Tetragonal La2CoGa8 from first principles

La2CoGa8 was built from Lu2CoGa8 (P4/mmm) by replacing Lu by La.

Method
We optimised the atoms and lattice with plane-wave r2SCAN in VASP, keeping the symmetry. We then ran all-electron LDA (FLEUR) on the result. For comparison we relaxed it with PBEsol (VASP) and the machine-learned potential MACE-MPA-0.

Computing times, on virtual CPUs of a shared Intel Xeon server
Method | k-points | One run
r2SCAN (VASP) | 8×8×3 | not given
r2SCAN (GPAW) | 8×8×3 | 23 min on 8 CPUs
PBEsol (VASP) | 8×8×3 | not given
LDA (FLEUR) | 8×8×3 | not given
MS2 (GPAW) | 8×8×3 | 32 min on 8 CPUs
MACE-MPA-0 | n/a | under 1 s on 1 CPU
One run is the wall time to compute the 11-atom cell from scratch, at fixed geometry with those k-points, plus any analysis of its bands, orbitals and charges, which differs between methods.

The properties listed below are for a state with no moment on Co. The density of states is a broadened average over interpolated bands, and can be 20% or more from the value at the Fermi level itself.

Structure
Tetragonal, P4/mmm (No. 123), with a = 4.343 Å, c = 11.495 Å
Co 1a (0, 0, 0)
Ga 4i (0, 1/2, 0.1097), 2e (0, 1/2, 1/2), 2h (1/2, 1/2, 0.2916)
La 2g (0, 0, 0.3015)

Properties
Method | Formation energy (eV/atom) | Volume per atom (Å³) | Bulk modulus (GPa) | Density of states within 0.4 eV of E_F (states/eV per atom)
r2SCAN | −0.429 | 19.71 | n/a | 0.38
PBEsol | −0.468 | 19.17 | n/a | 0.40
MACE-MPA-0 | −0.462 | 20.17 | 65 | n/a
LDA | n/a | n/a | n/a | 0.43

It has no band gap in r2SCAN, and the states at the Fermi level are mainly Ga p and Co d.

Stability
At 0 K, MACE-MPA-0 finds a vibration that is very soft or unstable.